Computed properties of XeCl2 (I4/mmm)

This crystal was modelled from XeF2 (I4/mmm) by replacing F by Cl.

Method
We optimised the atoms and lattice with plane-wave HSE06+D3 in VASP, keeping the symmetry. For comparison we relaxed it with r2SCAN+D3(BJ) (our DFT code) and the machine-learned potential SevenNet-0+D3(BJ).

Computing times, on virtual CPUs of a shared AMD EPYC server
Method | k-points | One run
HSE06+D3 (VASP) | 4×4×4 | not given
r2SCAN+D3(BJ) (our DFT code) | 8×8×8 | 48 s on 1 CPU
r2SCAN+D4 (our DFT code) | 8×8×8 | 29 s on 1 CPU
r2SCANh (our DFT code) | 5×5×5 | 75 s on 2 CPUs
SevenNet-0+D3(BJ) | n/a | under 1 s on 1 CPU
One run is the wall time to compute the 3-atom cell from scratch, at fixed geometry with those k-points, plus any analysis of its bands, orbitals and charges, which differs between methods. Semilocal runs correct the energies, forces and stresses of HSE06+D3 (VASP) for a coarse k-mesh, and a single run's time leaves them out.

A machine-learned potential finds that this structure, once disturbed, distorts and gains at least 32 meV per atom. Spin-orbit coupling is left out of the properties listed below, though the crystal holds Xe. HSE06+D3 (VASP): In tests on layered crystals, this functional mostly had a layer's own lattice within 1%, but put the layers 2 to 3% too far apart.

Structure
data_XeCl2
_symmetry_space_group_name_H-M 'I4/mmm'
_symmetry_Int_Tables_number 139
_cell_length_a 5.755
_cell_length_b 5.755
_cell_length_c 9.236
_cell_angle_alpha 90
_cell_angle_beta 90
_cell_angle_gamma 90
loop_
_atom_site_label
_atom_site_fract_x
_atom_site_fract_y
_atom_site_fract_z
Cl1 0 0 0.3933
Xe1 0 0 0

Properties
Property | Method and value
Band gap (eV) | HSE06+D3 gives 4.70, r2SCAN+D3(BJ) gives 3.10
Formation energy (eV/atom) | r2SCAN+D3(BJ) gives −0.077, SevenNet-0+D3(BJ) gives 0.016
Volume per atom (Å³) | HSE06+D3 gives 50.98, r2SCAN+D3(BJ) gives 43.44, SevenNet-0+D3(BJ) gives 42.01
Highest TO phonon at Γ (cm⁻¹) | SevenNet-0+D3(BJ) gives 532

In HSE06+D3 the gap is nearly direct; the valence edge is mainly Cl p. LDA in the program VASP disagrees on the volume per atom, giving 35.35 Å³. The Bethe-Salpeter method HSE06+BSE in the program VASP has no result, as its attraction between an electron and a hole came out nearly as large as the gap, or larger.

Stability
At 0 K, rVV10 in the program Quantum ESPRESSO finds no imaginary vibration at the zone centre, though SevenNet-0+D3(BJ) finds almost no stiffness against one strain.